Relaxed structures: CrMoCN

Films of CrMoCN with (11-20) faces were cut to different thicknesses. Each has the bulk's composition, and bare surfaces. The in-plane lattice was held at the bulk's, and all atoms relaxed.

CrMoCN (P3m1), relaxed in PBE (Quantum ESPRESSO) (doubtful):
{"group": "P3m1", "cell": {"a": 2.809, "c": 5.437}, "sites": [["C", "1a", 0, 0, 0.2678], ["Cr", "1b", "1/3", "2/3", 0.4978], ["Mo", "1b", "1/3", "2/3", 0.0002], ["N", "1c", "2/3", "1/3", 0.7342]]}

The (11-20) surface of CrMoCN (P3m1), 4.2 Å film, relaxed in PBE (Quantum ESPRESSO) (doubtful):
12
Lattice="5.4373 0 0 0 4.8645 0 0 0 15.8106" pbc="T T F"
N 1.46 4.271 6.525
Mo 5.428 0.805 6.624
C 3.986 2.295 6.568
Cr 2.7 0.798 6.749
N 1.427 1.674 7.905
Mo 0 3.201 7.905
Cr 2.743 3.163 7.905
C 4.026 4.812 7.905
Cr 2.7 0.798 9.061
Mo 5.428 0.805 9.187
C 3.986 2.295 9.243
N 1.46 4.271 9.286

The (11-20) surface of CrMoCN (P3m1), 5.6 Å film, relaxed in PBE (Quantum ESPRESSO) (doubtful):
16
Lattice="5.4373 0 0 0 4.8645 0 0 0 17.2159" pbc="T T F"
C 3.972 2.258 6.569
N 1.478 4.24 6.562
Mo 5.437 0.81 6.694
Cr 2.694 0.799 6.879
Cr 2.736 3.232 7.74
Mo 0.005 3.241 7.804
N 1.422 1.675 7.903
C 4.006 4.824 7.914
C 4.006 2.392 9.301
N 1.422 4.107 9.313
Mo 0.005 0.809 9.412
Cr 2.736 0.8 9.476
Cr 2.694 3.232 10.337
Mo 5.437 3.242 10.522
C 3.972 4.69 10.647
N 1.478 1.808 10.654

The (11-20) surface of CrMoCN (P3m1), 7.0 Å film, relaxed in PBE (Quantum ESPRESSO) (doubtful):
20
Lattice="5.4373 0 0 0 4.8645 0 0 0 18.6213" pbc="T T F"
C 3.986 2.264 6.533
Mo 0.009 0.813 6.627
N 1.478 4.221 6.553
Cr 2.703 0.778 6.791
Cr 2.749 3.15 7.701
Mo 0.017 3.27 7.849
N 1.44 1.647 7.866
C 3.992 4.845 7.893
Mo 5.426 0.765 9.311
Cr 2.728 0.976 9.311
C 3.951 2.494 9.311
N 1.364 4.057 9.311
C 3.992 4.845 10.728
N 1.44 1.647 10.755
Mo 0.017 3.27 10.772
Cr 2.749 3.15 10.92
Cr 2.703 0.778 11.831
Mo 0.009 0.813 11.995
C 3.986 2.264 12.088
N 1.478 4.221 12.068

The (11-20) surface of CrMoCN (P3m1), 8.4 Å film, relaxed in PBE (Quantum ESPRESSO) (doubtful):
24
Lattice="5.4373 0 0 0 4.8645 0 0 0 20.0266" pbc="T T F"
C 3.969 2.262 6.542
N 1.475 4.241 6.556
Mo 0 0.812 6.664
Cr 2.699 0.794 6.841
Mo 0 3.233 7.783
Cr 2.734 3.209 7.761
N 1.431 1.663 7.888
C 4.004 4.827 7.902
Mo 0 0.809 9.334
C 3.987 2.458 9.287
N 1.437 4.053 9.299
Cr 2.731 0.826 9.375
C 3.987 0.026 10.739
N 1.437 1.621 10.727
Mo 0 3.241 10.692
Cr 2.731 3.259 10.651
C 4.004 2.394 12.125
N 1.431 4.096 12.139
Mo 0 0.801 12.244
Cr 2.734 0.777 12.266
Cr 2.699 3.227 13.186
Mo 0 3.244 13.362
N 1.475 1.809 13.47
C 3.969 4.694 13.484
